Relaxed structures: Cd2Zn3S2Te3

In Cd2Zn3S2Te3, every Cd atom was replaced by Mg or Hg. Each began in the structure of Cd2Zn3S2Te3, and the atoms and the lattice relaxed within its symmetry.

Cd2Zn3S2Te3 (R3m), relaxed in r2SCAN:
{"group": "R3m", "cell": {"a": 4.249, "c": 52.321}, "sites": [["Cd", "3a", 0, 0, 0.5012], ["Cd", "3a", 0, 0, 0.7002], ["S", "3a", 0, 0, 0.4525], ["S", "3a", 0, 0, 0.8496], ["Te", "3a", 0, 0, 0.0574], ["Te", "3a", 0, 0, 0.2452], ["Te", "3a", 0, 0, 0.6467], ["Zn", "3a", 0, 0, 0.1077], ["Zn", "3a", 0, 0, 0.2955], ["Zn", "3a", 0, 0, 0.894]]}

Mg2Zn3S2Te3 (R3m), relaxed in r2SCAN:
{"group": "R3m", "cell": {"a": 4.205, "c": 51.761}, "sites": [["Mg", "3a", 0, 0, 0.5012], ["Mg", "3a", 0, 0, 0.7015], ["S", "3a", 0, 0, 0.4538], ["S", "3a", 0, 0, 0.8475], ["Te", "3a", 0, 0, 0.0575], ["Te", "3a", 0, 0, 0.2446], ["Te", "3a", 0, 0, 0.6475], ["Zn", "3a", 0, 0, 0.1084], ["Zn", "3a", 0, 0, 0.2954], ["Zn", "3a", 0, 0, 0.8926]]}

Mg2Zn3S2Te3 (R3m), relaxed in PBEsol:
{"group": "R3m", "cell": {"a": 4.177, "c": 51.525}, "sites": [["Mg", "3a", 0, 0, 0.2987], ["Mg", "3a", 0, 0, 0.4988], ["S", "3a", 0, 0, 0.1524], ["S", "3a", 0, 0, 0.5463], ["Te", "3a", 0, 0, 0.3528], ["Te", "3a", 0, 0, 0.7554], ["Te", "3a", 0, 0, 0.9422], ["Zn", "3a", 0, 0, 0.1074], ["Zn", "3a", 0, 0, 0.7048], ["Zn", "3a", 0, 0, 0.8913]]}

Hg2Zn3S2Te3 (R3m), relaxed in PBEsol:
{"group": "R3m", "cell": {"a": 4.224, "c": 51.972}, "sites": [["Hg", "3a", 0, 0, 0.5011], ["Hg", "3a", 0, 0, 0.6995], ["S", "3a", 0, 0, 0.4519], ["S", "3a", 0, 0, 0.85], ["Te", "3a", 0, 0, 0.0574], ["Te", "3a", 0, 0, 0.2454], ["Te", "3a", 0, 0, 0.6466], ["Zn", "3a", 0, 0, 0.108], ["Zn", "3a", 0, 0, 0.2956], ["Zn", "3a", 0, 0, 0.8943]]}

Hg2Zn3S2Te3 (R3m), held on the lattice of Cd2Zn3S2Te3, relaxed in r2SCAN:
{"group": "R3m", "cell": {"a": 4.249, "c": 52.322}, "sites": [["Hg", "3a", 0, 0, 0.3006], ["Hg", "3a", 0, 0, 0.4989], ["S", "3a", 0, 0, 0.1498], ["S", "3a", 0, 0, 0.548], ["Te", "3a", 0, 0, 0.3535], ["Te", "3a", 0, 0, 0.7546], ["Te", "3a", 0, 0, 0.9426], ["Zn", "3a", 0, 0, 0.1056], ["Zn", "3a", 0, 0, 0.7044], ["Zn", "3a", 0, 0, 0.8922]]}

Hg2Zn3S2Te3 (R3m), held on the lattice of Cd2Zn3S2Te3, relaxed in PBEsol:
{"group": "R3m", "cell": {"a": 4.212, "c": 51.887}, "sites": [["Hg", "3a", 0, 0, 0.3005], ["Hg", "3a", 0, 0, 0.4989], ["S", "3a", 0, 0, 0.15], ["S", "3a", 0, 0, 0.5481], ["Te", "3a", 0, 0, 0.3534], ["Te", "3a", 0, 0, 0.7546], ["Te", "3a", 0, 0, 0.9425], ["Zn", "3a", 0, 0, 0.1057], ["Zn", "3a", 0, 0, 0.7044], ["Zn", "3a", 0, 0, 0.892]]}
